Crystal record: CsFeI2Br (C2/m)

CsFeI2Br was built from CsFeBr3 (C2/m) by replacing 66.7% of the Br by I in an ordered pattern.

Our DFT code relaxed the cell in PBEsol, with our DFT code's soft PAW datasets, plane waves to 420 eV, Gaussian smearing of 0.02 eV. That geometry also served for the hybrid HSE06 (VASP). A copy was also relaxed with the machine-learned potential SevenNet-l3i5.

Computing times, on virtual CPUs of a shared AMD EPYC server
Method | k-points | One run
PBEsol (our DFT code) | 3×3×4 | 67 s on 1 CPU
r2SCAN (our DFT code) | 3×3×4 | 62 s on 2 CPUs
SCAN+rVV10 (VASP) | 3×3×4 | not given
HSE06 (VASP) | 2×2×2 | not given
HISS (our DFT code) | 2×2×3 | 2.4 min on 2 CPUs
SevenNet-l3i5 | n/a | under 1 s on 1 CPU
PBEsol+DMFT (w2dynamics) | 6×4×4 | not given
One run is the wall time to compute the 10-atom cell from scratch, at fixed geometry with those k-points, plus any analysis of its bands, orbitals and charges, which differs between methods. Semilocal runs correct the energies, forces and stresses of HISS (our DFT code) for a coarse k-mesh, and a single run's time leaves them out. DMFT's k-points and times are for primitive cells, which can have fewer atoms, and one run covers its bands and all the iterations of its loop.

Spin-orbit coupling is left out of the properties listed below, though the crystal holds I. The formation energy's elemental references include the Br2 molecule and the I2 molecule. Bulk CsFeI2Br was computed with parallel spins. At its relaxed geometry under PBEsol, the lower of two antiparallel starts ends within 15 meV per magnetic atom, so the true order is left open.

The crystal is monoclinic (C2/m). Its primitive cell in extended XYZ format, in Å:
10
Lattice="6.2836 -4.9673 -0.0713 6.2836 4.9673 -0.0713 -0.4504 0 6.3648" pbc="T T T"
Fe 6.284 -1.336 -0.071
Fe 6.284 1.336 -0.071
Br 4.77 0 1.229
Br 7.346 0 4.993
I 7.655 -2.804 1.531
I 4.462 2.804 4.691
I 4.462 -2.804 4.691
I 7.655 2.804 1.531
Cs 1.715 0 4.86
Cs 10.401 0 1.362

At 0 K, PBEsol finds no imaginary vibration at the zone centre, though SevenNet-l3i5 finds almost no stiffness against one strain.

Method | Band gap (eV) | Formation energy (eV/atom) | Spin moment per atom (μB) | Volume per atom (Å³)
PBEsol | 0.13 | −0.957 | 0.80 | 39.70
HSE06 | 2.52 | n/a | 0.80 | n/a
SevenNet-l3i5 | n/a | −0.930 | n/a | 46.67

The PBEsol gap is so narrow that the bands may be crossed or inverted. The hybrid HISS in our DFT code disagrees on the band gap, giving 4.29 eV. Local-orbital PBEsol in the program CP2K has no result, as it didn't converge within the allowed steps. Dynamical mean-field theory (PBEsol+DMFT in w2dynamics; U = 7.2 eV and J = 0.82 eV on Fe d; a static U of 3 eV on Br p and 3 eV on I p) describes the paramagnet at 600 K. Such results depend on U and J. The paramagnet is an insulator, but the Monte Carlo doesn't settle the size of its gap. It has unscreened d moments of up to 3.8 μB.